TaCuGe (P63/mmc)

TaCuGe was derived from ZrCuGe (P63mc) by replacing Zr by Ta.

We optimised the atoms and lattice with plane-wave r2SCAN in our DFT code, keeping the symmetry. For comparison we relaxed it with the hybrid HSE06 (our DFT code).

Computing times, on virtual CPUs of a shared AMD EPYC server
Method | k-points | One run
r2SCAN (our DFT code) | 10×10×5 | 24 s on 1 CPU
LAK (VASP) | 10×10×5 | not given
HSE06 (our DFT code) | 8×8×4 | 56 s on 4 CPUs
HISS (our DFT code) | 8×8×4 | 66 s on 2 CPUs
One run is the wall time to compute the 6-atom cell from scratch, at fixed geometry with those k-points, plus any analysis of its bands, orbitals and charges, which differs between methods.

A machine-learned potential finds that this structure, once disturbed, distorts and gains at least 163 meV per atom. The plasma energy is the unscreened one, from the bands' slopes on the Fermi surface, which was sampled on a fine grid of its own, and not on the k-mesh. It is not the plasmon's energy, which is shifted by transitions between bands. Among metals that have been measured, Drude fits to optical data mostly come within 10% of such values for simple and noble metals. They are up to about 40% lower for transition metals and their compounds, and lower still for strongly correlated ones. The mean over directions is a root mean square, and can be far from the value in any one direction: here the values in the basal plane and along c differ by a factor of up to 1.6. Spin-orbit coupling can matter with Ta: in tests on metals with 5d elements, it lowered the plasma energy by 5% typically and 17% at most. The product ρλ of resistivity and mean free path follows from the Fermi surface alone, which was sampled on a fine grid of its own, and not on the k-mesh. It assumes one mean free path λ for all electrons, and gives neither ρ nor λ by itself. The smaller it is, the less resistivity a thin film's or wire's surfaces add. As a guide to real films it is rough: among metals that have been measured, fits to resistivity against thickness match it for some, and are larger for most, at times tenfold. The mean over directions is a harmonic one, and can be far from the value in any one direction: here the values in the basal plane and along c differ by a factor of up to 1.7. Spin-orbit coupling can matter with Ta: in tests on W and Pt, it raised ρλ by 10 to 25%. HSE06 tends to make a metal's bands too wide and its moments too large, so a GGA is often nearer to measurement.

{"space_group": "P63/mmc (No. 194)", "abc_angstrom": [4.186, 4.186, 5.779], "angles": [90, 90, 120], "sites": [["Cu", "2d", 0.6667, 0.3333, 0.25], ["Ge", "2c", 0.3333, 0.6667, 0.25], ["Ta", "2a", 0, 0, 0]]}

Property | r2SCAN | HSE06
Formation energy (eV/atom) | −0.002 | −0.033
Volume per atom (Å³) | 14.62 | 14.70
Drude plasma energy (mean over directions), in eV | 4.28 | n/a
Resistivity times mean free path, ρλ (mean over directions), in 10⁻¹⁶ Ω m² | 12.1 | n/a

It has no band gap in r2SCAN, and the states at the Fermi level are mainly Ta d. It has none in HSE06 or HISS either.

At 0 K, r2SCAN finds no imaginary vibration at the zone centre, though PBEsol in our DFT code finds almost no stiffness against one strain.